Tetragonal Mg4ScNbO8 from first principles

This crystal was built from Mg4AlNbO8 (I-4; itself made from Zn2SiO4 by substitution) by replacing Al by Sc.

PBE: plane-wave DFT (VASP), gave the structure
SevenNet-l3i5: machine-learned potential, relaxed for itself
r2SCAN: meta-GGA DFT (VASP), at the PBE geometry

Computing times, on virtual CPUs of a shared server
Method | k-points | One run
PBE (VASP) | 5×5×5 | 3.4 min on 1 CPU
r2SCAN (VASP) | 5×5×5 | 5.5 min on 2 CPUs
SevenNet-l3i5 | n/a | under 1 s on 1 CPU
One run is the wall time to compute the 14-atom cell from scratch, at fixed geometry with those k-points, plus any analysis of its bands, orbitals and charges, which differs between methods.

The crystal is tetragonal (I-4). Its primitive cell in extended XYZ format, in Å:
14
Lattice="-3.5749 3.6727 3.6727 -3.5749 -3.6727 -3.6727 3.5749 -3.6727 3.6727" pbc="T T T"
O -1.025 -3.477 2.119
O -2.55 -1.554 -0.195
O -0.704 -0.198 2.026
O -2.871 -1.647 3.871
O -2.871 1.647 3.475
O 1.025 -2.119 3.868
O -4.6 -0.195 1.554
O -0.704 0.198 5.32
Mg -4.416 -1.895 2.744
Mg -0.841 -1.777 0.929
Mg -2.734 -2.744 -1.895
Mg 0.841 -0.929 5.568
Sc -1.787 0 3.673
Nb -3.575 0 0

Mg has 4 O at 1.93 to 2.08 Å; Sc has 4 O at 1.98 Å; Nb has 4 O at 1.87 Å.

Property | Method and value
Band gap (eV) | PBE gives 3.53, r2SCAN gives 4.04
Formation energy (eV/atom) | PBE gives −2.756, SevenNet-l3i5 gives −2.693
Volume per atom (Å³) | PBE gives 13.78, SevenNet-l3i5 gives 13.89
Bulk modulus (GPa) | SevenNet-l3i5 gives 84
Harmonic-mean electron mass (m_e) | PBE gives 0.621

In PBE the gap is nearly direct; the valence edge is mainly O p; the conduction edge is mainly Nb d and O s.

At 0 K, SevenNet-l3i5 finds no imaginary vibration at the zone centre.